Relaxed structures: Pt6InBi

A uniaxial stress strained Pt6InBi along [001]. Positive strain is tensile. The atoms and the rest of the lattice relaxed, so that the only stress is the imposed one.

Pt6InBi (P4/mmm), -0.75% uniaxial strain along [001], relaxed in PBE (VASP):
{"group": "P4/mmm", "cell": {"a": 4.116, "c": 8.162}, "sites": [["Bi", "1a", 0, 0, 0], ["In", "1b", 0, 0, 0.5], ["Pt", "1c", 0.5, 0.5, 0], ["Pt", "1d", 0.5, 0.5, 0.5], ["Pt", "4i", 0, 0.5, 0.2588]]}

Pt6InBi (P4/mmm), +0.75% uniaxial strain along [001], relaxed in PBE (VASP):
{"group": "P4/mmm", "cell": {"a": 4.09, "c": 8.286}, "sites": [["Bi", "1a", 0, 0, 0], ["In", "1b", 0, 0, 0.5], ["Pt", "1c", 0.5, 0.5, 0], ["Pt", "1d", 0.5, 0.5, 0.5], ["Pt", "4i", 0, 0.5, 0.2589]]}

Pt6InBi (P4/mmm), +1.5% uniaxial strain along [001], relaxed in PBE (VASP):
{"group": "P4/mmm", "cell": {"a": 4.079, "c": 8.347}, "sites": [["Bi", "1a", 0, 0, 0], ["In", "1b", 0, 0, 0.5], ["Pt", "1c", 0.5, 0.5, 0], ["Pt", "1d", 0.5, 0.5, 0.5], ["Pt", "4i", 0, 0.5, 0.2589]]}

Pt6InBi (P4/mmm), +1.5% uniaxial strain along [001], other dimensions held, relaxed in PBE (VASP):
{"group": "P4/mmm", "cell": {"a": 4.103, "c": 8.347}, "sites": [["Bi", "1a", 0, 0, 0], ["In", "1b", 0, 0, 0.5], ["Pt", "1c", 0.5, 0.5, 0], ["Pt", "1d", 0.5, 0.5, 0.5], ["Pt", "4i", 0, 0.5, 0.2593]]}
